Relaxed structures: MoSn2Se6

In MoSn2Se6, every Sn atom was replaced by Ti or Zr. Each began in the structure of MoSn2Se6, and the atoms and the lattice relaxed within its symmetry.

MoSn2Se6 (C2/m), spin-polarized, not the ground state, unstable to distortion according to a learned potential, relaxed in rVV10:
{"group": "C2/m", "cell": {"a": 20.895, "b": 3.745, "c": 5.846, "beta": 91.9}, "sites": [["Mo", "2a", 0, 0, 0], ["Se", "4i", 0.0495, 0.5, 0.7442], ["Se", "4i", 0.0999, 0, 0.2627], ["Se", "4i", 0.2215, 0, 0.7189], ["Sn", "4i", 0.1675, 0.5, 0.9973]]}

MoTi2Se6 (C2/m), held on the lattice of MoSn2Se6, spin-polarized, relaxed in rVV10:
{"group": "C2/m", "cell": {"a": 20.896, "b": 3.745, "c": 5.844, "beta": 91.91}, "sites": [["Mo", "2a", 0, 0, 0], ["Se", "4i", 0.056, 0.5, 0.7554], ["Se", "4i", 0.1128, 0, 0.2486], ["Se", "4i", 0.2193, 0, 0.7569], ["Ti", "4i", 0.17, 0.5, 0.0175]]}
